Orthorhombic Mg6InAl from first principles

This crystal was modelled from Mg6ZnAl (Amm2) by replacing Zn by In.

Our DFT code relaxed the cell in r2SCAN, with our DFT code's soft PAW datasets, plane waves to 500 eV, Gaussian smearing of 0.1 eV. A copy was also relaxed with the hybrid HSE06 (our DFT code) and PBEsol (our DFT code).

Computing times, on virtual CPUs of a shared AMD EPYC server
Method | k-points | One run
r2SCAN (our DFT code) | 8×7×7 | 94 s on 1 CPU
PBEsol (our DFT code) | 8×7×7 | 54 s on 1 CPU
r2SCAN+rVV10 (our DFT code) | 8×7×7 | 55 s on 1 CPU
OFR2 (VASP) | 8×7×7 | not given
HSE06 (our DFT code) | 7×6×6 | 74 s on 6 CPUs
One run is the wall time to compute the 8-atom cell from scratch, at fixed geometry with those k-points, plus any analysis of its bands, orbitals and charges, which differs between methods.

The resistivity is only the part that phonons cause in a perfect, ordered crystal, by the Boltzmann equation with harmonic phonons and no thermal expansion. In tests, half of 74 compounds measured 1.1 to 2 times r2SCAN's value, or 1.2 to 2.1 times PBEsol's, in part from their defects. A quarter measured more, carbides often several times as much, and a few about a third less than was computed. The mean over directions is the inverse of the mean conductivity, and is near a polycrystal's value. HSE06 tends to make a metal's bands too wide and its moments too large, so a GGA is often nearer to measurement.

The crystal is orthorhombic (Amm2). Its primitive cell in JSON:
{"lattice_angstrom": [[5.023, 0.0, 0.0], [0.0, 3.1738, 5.413], [0.0, -3.1738, 5.413]], "species": ["Mg", "Mg", "Mg", "Mg", "Mg", "Mg", "Al", "In"], "fractional": [[0.0, 0.0029, 0.0029], [0.0, 0.5, 0.5], [0.0, 0.4971, 0.0091], [0.0, 0.0091, 0.4971], [0.5, 0.3345, 0.8336], [0.5, 0.8336, 0.3345], [0.5, 0.3352, 0.3352], [0.5, 0.834, 0.834]]}

Method | Formation energy (eV/atom) | Volume per atom (Å³) | Resistivity from phonons at 300 K (mean over directions), in μΩ cm | Bulk modulus (GPa)
r2SCAN | −0.014 | 21.57 | 8.4 | n/a
HSE06 | −0.014 | 21.94 | n/a | 42
PBEsol | −0.016 | 21.53 | 7.7 | 43

It has no band gap in r2SCAN. It has none in HSE06 either.

At 0 K, r2SCAN finds no imaginary vibration in a supercell of 96 atoms.